Ti2SSeTe2 (P3m1)

Ti2SSeTe2 was modelled from Hf2SSeTe2 (P3m1; itself made from HfSe2 by substitution) by rearranging the Se and Te atoms into a pattern of space group P3m1, then replacing Hf by Ti.

Method
We optimised the atoms and lattice with plane-wave PBE+D3(BJ) in VASP, keeping the symmetry.

Computing times, on virtual CPUs of a shared server
Method | k-points | One run
PBE+D3(BJ) (VASP) | 10×10×1 | 4.2 min on 1 CPU
One run is the wall time to compute the 12-atom cell from scratch, at fixed geometry with those k-points, plus any analysis of its bands, orbitals and charges, which differs between methods.

The density of states is a broadened average over interpolated bands, and can be 20% or more from the value at the Fermi level itself. The formation energy's elemental references include the S8 molecule.

Structure
The crystal is trigonal (P3m1). Its primitive cell in POSCAR format:
Ti2SSeTe2
1.0
1.7743 -3.0732 0
1.7743 3.0732 0
0 0 24.6417
S Se Te Ti
2 2 4 4
Direct
0.3333 0.6667 0.8215
0.3333 0.6667 0.3051
0 0 0.9342
0.3333 0.6667 0.0583
0 0 0.4218
0 0 0.695
0 0 0.178
0.3333 0.6667 0.5685
0.6667 0.3333 0.9963
0.6667 0.3333 0.4954
0.6667 0.3333 0.7714
0.6667 0.3333 0.2544

Properties
Formation energy (eV/atom): PBE+D3(BJ) gives −0.981
Volume per atom (Å³): PBE+D3(BJ) gives 22.39
Density of states within 0.4 eV of E_F (states/eV per atom): PBE+D3(BJ) gives 0.46

It has no band gap in PBE+D3(BJ), and the states at the Fermi level are mainly Ti d.